SnCd3Se3Te (Pmmm)

This crystal was built from SnGe3Se3Te (Pm; itself made from GeSe by substitution) by replacing Ge by Cd.

Structure relaxed by rev-vdW-DF2 in the program VASP.

Computing times, on virtual CPUs of a shared server
Method | k-points | One run
rev-vdW-DF2 (VASP) | 8×9×3 | not given
r2SCAN (GPAW) | 8×9×3 | 2.6 min on 8 CPUs
One run is the wall time to compute the 8-atom cell from scratch, at fixed geometry with those k-points, plus any analysis of its bands, orbitals and charges, which differs between methods.

An atom moved by 1.1 Å as the cell relaxed, so its bonds may not be those that it was built with. The relaxed crystal lies within 0.1 Å of the higher symmetry P4/mmm. In a test of crystals so near a higher symmetry, about one in twenty had stopped over 1 meV per atom short of its minimum. The density of states is a broadened average over interpolated bands, and can be 20% or more from the value at the Fermi level itself.

The crystal is orthorhombic, Pmmm (No. 47), with a = 4.183 Å, b = 4.219 Å, c = 11.556 Å. Its sites are Cd 1e (0, 1/2, 0), 2s (1/2, 0, 0.2382); Se 2r (0, 1/2, 0.2429), 1b (1/2, 0, 0); Sn 1g (0, 1/2, 1/2); Te 1d (1/2, 0, 1/2).

Property | rev-vdW-DF2
Formation energy (eV/atom) | −0.400
Volume per atom (Å³) | 25.49
Density of states at E_F (states/eV per atom) | 0.20

It has no band gap in rev-vdW-DF2.